Computed properties of IrCoAgAl (F-43m)

This crystal was derived from IrCoNiAl (F-43m; itself made from IrCoAl2 by substitution) by replacing Ni by Ag.

How was it computed?
VASP relaxed the cell in PBE, with PBE PAW potentials (Al, Co, Ag, Ir), a 500 eV cutoff, Gaussian smearing of 0.1 eV. A copy was also relaxed with the machine-learned potential PET-OMat-S.

Computing times, on virtual CPUs of a shared server
Method | k-points | One run
PBE (VASP) | 10×10×10 | not given
r2SCAN (GPAW) | 10×10×10 | 6 min on 2 CPUs
PET-OMat-S | n/a | under 1 s on 1 CPU
One run is the wall time to compute the 4-atom cell from scratch, at fixed geometry with those k-points, plus any analysis of its bands, orbitals and charges, which differs between methods.

A machine-learned potential finds that this structure, once disturbed, distorts and gains at least 30 meV per atom. The plasma energy is the unscreened one, from the bands' slopes on the Fermi surface, which was sampled on a fine grid of its own, and not on the k-mesh. It is not the plasmon's energy, which is shifted by transitions between bands. Among metals that have been measured, Drude fits to optical data mostly come within 10% of such values for simple and noble metals. They are up to about 40% lower for transition metals and their compounds, and lower still for strongly correlated ones. Spin-orbit coupling can matter with Ir: in tests on metals with 5d elements, it lowered the plasma energy by 5% typically and 17% at most. Bulk IrCoAgAl was computed with parallel spins. At its relaxed geometry under PBE, the lower of two antiparallel starts ends within 15 meV per magnetic atom, so the true order is left open.

Where are the atoms?
The crystal is cubic (F-43m). Its primitive cell in extended XYZ format, in Å:
4
Lattice="0 3.0539 3.0539 3.0539 0 3.0539 3.0539 3.0539 0" pbc="T T T"
Al 1.527 1.527 1.527
Co 0 0 0
Ag 4.581 4.581 4.581
Ir 3.054 3.054 3.054

What does the calculation predict?
Property | PBE | PET-OMat-S
Formation energy (eV/atom) | 0.008 | −0.003
Spin moment per atom (μB) | 0.31 | n/a
Volume per atom (Å³) | 14.24 | 14.24
Drude plasma energy (mean over directions), in eV | 4.84 | n/a

It has no band gap in PBE, and the states at the Fermi level are mainly Co d and Ir d.

What is known of its stability?
At 0 K, PBE finds no imaginary vibration at the zone centre, though PET-OMat-S finds it unstable, with imaginary vibration in a supercell of 32 atoms (down to 37i cm⁻¹).